Relaxed structures: KTcCl3

One point defect at a time was put into KTcCl3: K vacancy (site 1 of 2); Cl interstitial; Tc interstitial. The perfect cell has 40 atoms. Its lattice was held, and the atoms relaxed.

A neutral K vacancy (site 1 of 2) in KTcCl3 (Cc), 40-atom cell, spin-polarized, relaxed in r2SCAN:
39
Lattice="-8.3753 0 -0.1534 3.2524 -7.0196 8.8381 3.2524 7.0196 8.8381" pbc="T T T"
Cl -7.277 -0.241 1.339
Tc -3.899 0.682 1.515
Tc -5.544 0.68 2.723
Cl -2.148 -0.234 2.873
Cl -5.356 -1.486 3.835
K -0.397 -2.28 4.374
Cl -4.618 1.483 4.833
K -1.346 2.21 4.93
Tc -4.388 -0.685 5.937
Cl 0.639 0.179 5.945
Cl 0.927 4.22 6.173
Cl -3.345 -2.841 6.253
Cl -2.855 4.286 6.88
Cl 1.332 -2.861 7.044
Cl -2.638 0.261 7.241
Tc 2.369 -0.698 7.334
Cl -1.561 -5.532 8.243
Cl 2.497 1.437 8.493
K -1.503 -2.25 8.807
K 3.168 -4.661 8.952
K 2.416 4.614 9.015
Cl -0.811 5.557 9.211
Cl 3.356 -1.464 9.437
Cl 0.126 -0.257 10.614
Tc 3.477 0.68 10.556
Cl 0.383 -4.178 10.716
Cl -3.978 2.852 10.69
Cl -3.277 -4.163 11.233
Cl 0.908 2.767 11.572
Cl -3.121 -0.185 11.723
Tc 1.885 0.623 11.898
Cl 2.172 -1.634 12.731
K -1.368 -2.345 13.082
K -1.893 2.399 13.068
Cl 2.994 1.58 13.827
Cl -0.147 0.276 14.514
Tc 3.167 -0.667 14.705
Tc 1.521 -0.653 15.965
Cl 4.927 0.191 16.067

A neutral K vacancy (site 1 of 2) in KTcCl3 (Cc), 40-atom cell, spin-polarized, relaxed in PBEsol:
39
Lattice="-8.316 0 -0.1201 3.1953 -6.9633 8.7746 3.1953 6.9633 8.7746" pbc="T T T"
Cl -7.237 -0.225 1.347
Tc -3.869 0.673 1.506
Tc -5.527 0.674 2.718
Cl -2.141 -0.22 2.854
Cl -5.356 -1.449 3.84
K -0.454 -2.27 4.383
Cl -4.636 1.455 4.811
K -1.361 2.181 4.923
Tc -4.387 -0.672 5.91
Cl 0.584 0.153 5.952
Cl 0.905 4.181 6.123
Cl -3.348 -2.795 6.221
Cl -2.839 4.255 6.816
Cl 1.304 -2.836 7.007
Cl -2.653 0.265 7.188
Tc 2.315 -0.696 7.302
Cl -1.565 -5.508 8.192
Cl 2.443 1.402 8.454
K -1.495 -2.21 8.736
K 3.049 -4.622 8.935
K 2.351 4.567 8.96
Cl -0.849 5.527 9.147
Cl 3.311 -1.434 9.372
Tc 3.417 0.674 10.496
Cl 0.069 -0.256 10.586
Cl 0.323 -4.152 10.66
Cl -4.016 2.836 10.666
Cl -3.284 -4.134 11.156
Cl 0.867 2.74 11.524
Cl -3.132 -0.161 11.683
Tc 1.828 0.607 11.853
Cl 2.128 -1.635 12.642
K -1.418 -2.317 13.003
K -1.891 2.39 12.963
Cl 2.943 1.567 13.746
Cl -0.178 0.266 14.399
Tc 3.113 -0.664 14.587
Tc 1.456 -0.647 15.851
Cl 4.855 0.168 15.944

A neutral Cl interstitial in KTcCl3 (Cc), 40-atom cell, spin-polarized, relaxed in r2SCAN:
41
Lattice="-8.3753 0 -0.1534 3.2524 -7.0196 8.8381 3.2524 7.0196 8.8381" pbc="T T T"
Tc -3.706 0.654 1.547
Cl -6.825 -0.665 1.644
Cl -1.582 -0.043 2.324
Tc -5.157 0.471 2.981
K -0.146 -2.371 3.876
Cl -4.572 -1.648 4.04
K -0.974 2.239 4.46
Cl -4.053 1.354 5.022
Cl 1.289 0.294 5.414
Cl -1.627 -0.742 5.806
Cl 0.89 4.259 6.146
Tc -4.077 -0.825 6.26
Cl 1.352 -2.765 6.691
Cl -3.642 -3.123 6.861
Cl -2.753 4.061 6.986
Tc 2.372 -0.696 7.257
Cl 2.226 1.477 8.338
Cl -1.649 -5.63 8.417
Cl -3.13 0.091 8.361
K -1.198 -2.407 8.563
K 2.777 4.858 8.642
K -1.084 2.359 8.903
K 3.364 -5.031 9.148
Cl -0.547 5.497 9.254
Cl 2.674 -1.678 9.458
Tc 3.267 0.516 10.358
Cl -0.294 -0.143 10.596
Cl -3.969 2.628 10.556
Cl 0.385 -4.121 10.682
Cl 0.77 2.871 11.363
Cl -3.172 -4.492 11.498
Tc 1.66 0.671 11.666
Cl -3.545 -0.424 11.789
Cl 1.757 -1.48 12.806
K -1.412 -2.437 13.069
K -2.047 2.139 13.347
Cl 2.559 1.516 13.729
Tc 2.975 -0.65 14.752
Cl -0.493 0.029 15.054
Cl 4.743 0.412 15.972
Tc 1.476 -0.765 16.136

A neutral Cl interstitial in KTcCl3 (Cc), 40-atom cell, spin-polarized, relaxed in PBEsol:
41
Lattice="-8.316 0 -0.1201 3.1953 -6.9633 8.7746 3.1953 6.9633 8.7746" pbc="T T T"
Tc -3.623 0.638 1.545
Cl -6.685 -0.745 1.706
Cl -1.502 -0.037 2.275
Tc -5.072 0.43 3.019
K -0.307 -2.327 3.924
Cl -4.349 -1.609 4.055
K -0.923 2.191 4.435
Cl -4.006 1.359 5.017
Cl 1.346 0.212 5.17
Cl -1.524 -0.548 5.958
Cl 0.851 4.272 6.063
Tc -4.024 -0.785 6.281
Cl 1.393 -2.819 6.522
Cl -3.534 -3.048 6.874
Cl -2.724 4.058 6.963
Tc 2.319 -0.724 7.099
Cl 2.068 1.379 8.264
Cl -1.629 -5.596 8.397
Cl -3.222 0.051 8.439
K -1.065 -2.338 8.477
K 2.779 4.805 8.546
K -5 -4.912 8.912
K -1.196 2.273 8.876
Cl -0.507 5.474 9.173
Cl 2.458 -1.62 9.332
Tc 3.094 0.509 10.302
Cl -4.111 2.607 10.532
Cl 0.376 -4.114 10.634
Cl -0.458 -0.167 10.643
Cl 0.617 2.822 11.311
Cl -3.141 -4.524 11.405
Tc 1.499 0.655 11.639
Cl -3.687 -0.408 11.793
Cl 1.62 -1.478 12.749
K -1.513 -2.403 12.977
K -2.082 2.138 13.236
Cl 2.404 1.527 13.654
Tc 2.889 -0.614 14.603
Cl -0.559 0.029 15.052
Cl 4.657 0.42 15.775
Tc 1.422 -0.743 16.054

A neutral Tc interstitial in KTcCl3 (Cc), 40-atom cell, spin-polarized, relaxed in r2SCAN:
41
Lattice="-8.3753 0 -0.1534 3.2524 -7.0196 8.8381 3.2524 7.0196 8.8381" pbc="T T T"
Cl -7.048 -0.337 0.925
Tc -3.797 0.684 1.516
Tc -5.647 0.647 2.619
Cl -1.767 -0.05 2.717
Cl -5.454 -1.469 3.75
K -0.223 -2.347 4.177
Cl -4.676 1.505 4.703
K -1.209 2.29 4.743
Cl -2.976 -2.517 5.665
Tc -4.363 -0.602 5.78
Cl 0.547 0.012 6.192
Cl 0.872 4.176 6.329
Cl 1.618 -3.02 6.971
Cl -2.655 0.456 7.092
Cl -3.017 3.933 7.112
Tc 2.51 -0.769 7.307
Tc -0.877 -5.81 8.18
Cl -2.677 -4.419 8.221
K -1.171 -1.902 8.285
Cl 2.604 1.388 8.439
K -0.962 2.311 8.866
K 2.663 4.561 8.921
Cl -4.808 -1.501 9.231
K 2.888 -4.751 9.377
Cl -0.706 5.378 9.455
Cl 0.118 -0.254 10.424
Tc 3.559 0.64 10.556
Cl 0.171 -4.046 10.746
Cl -3.785 2.797 10.711
Cl 0.928 2.816 11.352
Cl -3.635 -4.325 11.546
Tc 1.895 0.64 11.734
Cl -3.133 -0.18 11.899
Cl 2.009 -1.524 12.864
K -1.453 -2.413 13.106
K -1.729 2.355 13.342
Cl 2.7 1.46 13.883
Tc 2.981 -0.744 14.927
Cl -0.423 -0.008 14.934
Tc 1.384 -0.889 16.267
Cl 4.623 0.273 16.399

A neutral Tc interstitial in KTcCl3 (Cc), 40-atom cell, spin-polarized, relaxed in PBEsol:
41
Lattice="-8.316 0 -0.1201 3.1953 -6.9633 8.7746 3.1953 6.9633 8.7746" pbc="T T T"
Cl -6.962 -0.331 0.921
Tc -3.755 0.678 1.512
Tc -5.61 0.633 2.623
Cl -1.717 -0.036 2.658
Cl -5.428 -1.445 3.749
K -0.242 -2.315 4.168
Cl -4.697 1.482 4.685
K -1.171 2.263 4.702
Cl -2.962 -2.496 5.626
Tc -4.332 -0.596 5.744
Cl 0.545 -0.008 6.179
Cl 0.836 4.17 6.266
Cl 1.615 -2.988 6.93
Cl -2.61 0.449 6.988
Cl -3.044 3.888 7.112
Tc 2.494 -0.767 7.268
Tc -0.924 -5.782 8.108
Cl -2.704 -4.396 8.13
K -1.161 -1.913 8.211
Cl 2.613 1.357 8.389
K -1.111 2.296 8.906
K 2.611 4.526 8.853
Cl -4.761 -1.461 9.204
K 2.826 -4.725 9.302
Cl -0.728 5.354 9.405
Cl 0.065 -0.244 10.341
Tc 3.499 0.64 10.504
Cl 0.143 -4.024 10.703
Cl -3.83 2.784 10.713
Cl 0.865 2.791 11.271
Cl -3.602 -4.287 11.433
Tc 1.805 0.636 11.66
Cl -3.171 -0.141 11.899
Cl 1.9 -1.486 12.797
K -1.511 -2.401 13.03
K -1.742 2.342 13.322
Cl 2.55 1.433 13.804
Tc 2.883 -0.728 14.826
Cl -0.523 -0.043 14.892
Tc 1.278 -0.889 16.192
Cl 4.492 0.267 16.286
